Relaxed structures: V5MoFe2

The amount of Co in V5MoFe2 was varied, by putting it in place of one Fe atom in cells of 32 and 16 atoms. In each cell the atoms and the lattice relaxed.

Co substituting for Fe in V5MoFe2 (I4/mmm), 12.5% Co, spin-polarized, relaxed in r2SCAN (doubtful):
{"group": "Fmmm", "cell": {"a": 11.823, "b": 11.825, "c": 11.963}, "sites": [["Co", "4a", 0, 0, 0], ["Fe", "4b", 0, 0, 0.5], ["Fe", "8e", 0.25, 0.25, 0], ["Fe", "8f", 0.25, 0.25, 0.25], ["Fe", "8i", 0, 0, 0.2499], ["Mo", "8d", 0.25, 0, 0.25], ["Mo", "8h", 0, 0.2495, 0], ["V", "8c", 0, 0.25, 0.25], ["V", "8g", 0.2495, 0, 0], ["V", "32p", 0.125, 0.125, 0.1251], ["V", "32p", 0.1251, 0.1251, 0.375]]}

Co substituting for Fe in V5MoFe2 (I4/mmm), 12.5% Co, spin-polarized, relaxed in PBEsol (doubtful: the cells may be in different spin or electronic states, so their differences needn't come from the stated change):
{"group": "Fmmm", "cell": {"a": 11.64, "b": 11.649, "c": 11.653}, "sites": [["Co", "4b", 0, 0, 0.5], ["Fe", "4a", 0, 0, 0], ["Fe", "8c", 0, 0.25, 0.25], ["Fe", "8f", 0.25, 0.25, 0.25], ["Fe", "8g", 0.25, 0, 0.5], ["Mo", "8d", 0.25, 0, 0.25], ["Mo", "8h", 0, 0.2491, 0.5], ["V", "8e", 0.25, 0.25, 0], ["V", "8i", 0, 0, 0.2508], ["V", "32p", 0.1246, 0.1249, 0.1249], ["V", "32p", 0.126, 0.1256, 0.3744]]}

Co substituting for Fe in V5MoFe2 (I4/mmm), 25% Co, spin-polarized, relaxed in r2SCAN (doubtful):
16
Lattice="0 0 5.9771 -5.9022 0 0 0 -5.9008 0" pbc="T T T"
Mo -2.951 -2.95 0
Co 0 -2.95 0
Fe -2.951 0 0
V 0 0 0
V -4.426 -4.427 1.495
V -1.477 -4.427 1.495
V -4.426 -1.474 1.495
V -1.477 -1.474 1.495
V -2.951 -2.95 2.989
Fe 0 -2.95 2.989
Fe -2.951 0 2.989
Mo 0 0 2.989
V -4.426 -4.427 4.482
V -1.477 -4.427 4.482
V -4.426 -1.474 4.482
V -1.477 -1.474 4.482

Co substituting for Fe in V5MoFe2 (I4/mmm), 25% Co, spin-polarized, relaxed in PBEsol (doubtful: the cells may be in different spin or electronic states, so their differences needn't come from the stated change):
16
Lattice="0 0 5.8219 -5.8239 0 0 0 -5.8282 0" pbc="T T T"
Mo -2.912 -2.914 0
Co 0 -2.914 0
Fe -2.912 0 0
V 0 0 0
V -4.362 -4.377 1.462
V -1.462 -4.377 1.462
V -4.362 -1.451 1.462
V -1.462 -1.451 1.462
V -2.912 -2.914 2.911
Fe 0 -2.914 2.911
Fe -2.912 0 2.911
Mo 0 0 2.911
V -4.362 -4.377 4.36
V -1.462 -4.377 4.36
V -4.362 -1.451 4.36
V -1.462 -1.451 4.36
